Relaxed structures: K4IrO4

One point defect at a time was put into K4IrO4: O vacancy; Ir vacancy; Ir interstitial. The perfect cell has 36 atoms. Its lattice was held, and the atoms relaxed.

A neutral O vacancy in K4IrO4 (I4/m), 36-atom cell, spin-polarized, relaxed in PBEsol:
35
Lattice="0 7.8084 -5.3329 -7.8084 0 5.3329 7.8084 0 5.3329" pbc="T T T"
K 2.255 7.082 -2.686
K -0.759 5.496 -2.626
K -1.719 3.406 0
K 1.645 4.777 0
O -0.588 5.95 0
K 4.547 6.184 0
K -3.154 6.253 0
O 1.845 7.259 0
O -6.051 7.639 0
K -2.284 0.721 2.642
O 3.294 2.025 2.648
O -2.107 3.31 2.633
O 2.029 4.448 2.643
K -0.759 5.496 2.626
O -4.515 2.025 2.685
K 0.719 2.227 2.73
O 5.701 3.31 2.699
Ir -3.937 3.889 2.671
Ir 3.871 3.889 2.662
O -5.78 4.448 2.69
O -3.363 5.753 2.68
O 4.445 5.753 2.653
K 2.255 7.082 2.686
Ir 0.009 0.015 5.333
O -1.816 0.599 5.333
O 6.427 0.886 5.333
K 3.147 1.613 5.333
K -4.342 1.671 5.333
O 0.607 1.888 5.333
K -1.578 3.187 5.333
K 1.658 4.448 5.333
O -0.649 5.654 5.333
Ir -0.07 7.394 5.333
K 0.719 2.227 7.936
K -2.284 0.721 8.024

A neutral Ir vacancy in K4IrO4 (I4/m), 36-atom cell, spin-polarized, relaxed in PBEsol:
{"group": "I4/m", "cell": {"a": 11.043, "c": 10.666}, "sites": [["Ir", "2b", 0, 0, 0.5], ["Ir", "4d", 0, 0.5, 0.25], ["K", "8h", 0.0866, 0.3056, 0.5], ["K", "8h", 0.0947, 0.3036, 0], ["K", "16i", 0.1065, 0.8044, 0.2361], ["O", "8h", 0.0822, 0.853, 0.5], ["O", "8h", 0.1135, 0.7896, 0], ["O", "16i", 0.0742, 0.3482, 0.2497]]}

A neutral Ir interstitial in K4IrO4 (I4/m), 36-atom cell, spin-polarized, relaxed in PBEsol:
{"group": "C2/m", "cell": {"a": 15.617, "b": 10.666, "c": 11.043, "beta": 135.0}, "sites": [["Ir", "2b", 0, 0.5, 0], ["Ir", "4h", 0, 0.2494, 0.5], ["Ir", "4i", 0.1, 0, 0.0731], ["K", "4i", 0.0868, 0, 0.3925], ["K", "4i", 0.1017, 0.5, 0.4009], ["K", "4i", 0.1487, 0.5, 0.765], ["K", "4i", 0.1948, 0, 0.7843], ["K", "8j", 0.1083, 0.2532, 0.9152], ["K", "8j", 0.1969, 0.2552, 0.3029], ["O", "4i", 0.0809, 0.5, 0.9278], ["O", "4i", 0.1193, 0, 0.9266], ["O", "4i", 0.1529, 0.5, 0.2333], ["O", "4i", 0.1977, 0, 0.3049], ["O", "8j", 0.0755, 0.2491, 0.4198], ["O", "8j", 0.1548, 0.2501, 0.7313]]}
